Computed properties of CuGaBr4 (I-4)

This crystal was built from CuAlBr4 (I-4) by replacing Al by Ga.

Structure relaxed by r2SCAN in the program VASP. Also run on that structure: the hybrid HSE06 (VASP).

Computing times, on virtual CPUs of a shared Intel Xeon server
Method | k-points | One run
r2SCAN (VASP) | 6×6×6 | 3.2 min on 4 CPUs
MS-PBEl (VASP) | 6×6×6 | 13 min on 1 CPU
SCAN0 (VASP) | 3×3×3 | 12 min on 2 CPUs
HSE06 (VASP) | 3×3×3 | 6.5 min on 2 CPUs
RPA@r2SCAN (VASP) | n/a | 2.5 h on 16 CPUs
One run is the wall time to compute the 6-atom cell from scratch, at fixed geometry with those k-points, plus any analysis of its bands, orbitals and charges, which differs between methods. Semilocal runs correct the energies, forces and stresses of SCAN0 (VASP) and HSE06 (VASP) for a coarse k-mesh, and a single run's time leaves them out. The RPA's time for a cell covers about twenty starts of its program, on the primitive cell and several k-meshes, which count as one run.

The formation energy's elemental references include the Br2 molecule. For the thermal conductivity, force constants were fitted to randomly displaced supercells, with k-meshes of their own, for the phonons' Boltzmann equation with three-phonon, four-phonon and isotope scattering. The crystal is perfect, ordered and at its 0 K volume, and conduction and scattering by electrons are left out. With r2SCAN or PBEsol, half of about 90 measured crystals came within a fifth and nine in ten within a factor of 2, not counting the softest and most anharmonic, for which no value is given. Heat that tunnels between modes is added, by Wigner's formula. Where no program gave Born charges under r2SCAN, PBEsol's were used, which in eleven tests changed a value by up to 4%. Where vibrations are sensitive to thermal motion, as here, PBEsol has typically come out a sixth too low. A learned potential lacks long-range dipole forces, and is typically 10 to 25% from DFT. The HSE06 k-mesh is coarse, which can put its gap about 0.05 eV off.

Tetragonal, I-4 (No. 82), with a = 5.796 Å, c = 10.634 Å
Ga 2d (1/2, 0, 1/4)
Cu 2a (0, 0, 0)
Br 8g (0.263, 0.237, 0.3753)

Method | Band gap (eV) | Formation energy (eV/atom) | Volume per atom (Å³) | Mean lattice thermal conductivity at 300 K (W/(m K))
r2SCAN | 2.12 | −0.907 | 29.77 | 0.548
HSE06 | 3.41 | n/a | n/a | n/a

In r2SCAN the gap is direct; the valence edge is mainly Cu d; the conduction edge is mainly Br p and Ga s. The machine-learned potential PET-OMAD-S+D3(BJ) disagrees on the volume per atom, giving 25.79 Å³. SCAN0 typically makes a semiconductor's gap 0.7 eV too wide. The hybrid SCAN0 in the program VASP disagrees on the band gap, giving 4.31 eV.

At 0 K, r2SCAN finds no imaginary vibration at the zone centre. The RPA's numerical error is about 5 meV per atom in a crystal with a clear gap and 15 in one without, or at times three times that, so it doesn't resolve smaller differences. In RPA@r2SCAN (VASP), at the r2SCAN geometry, this crystal's formation energy from the elements is −0.925 eV/atom.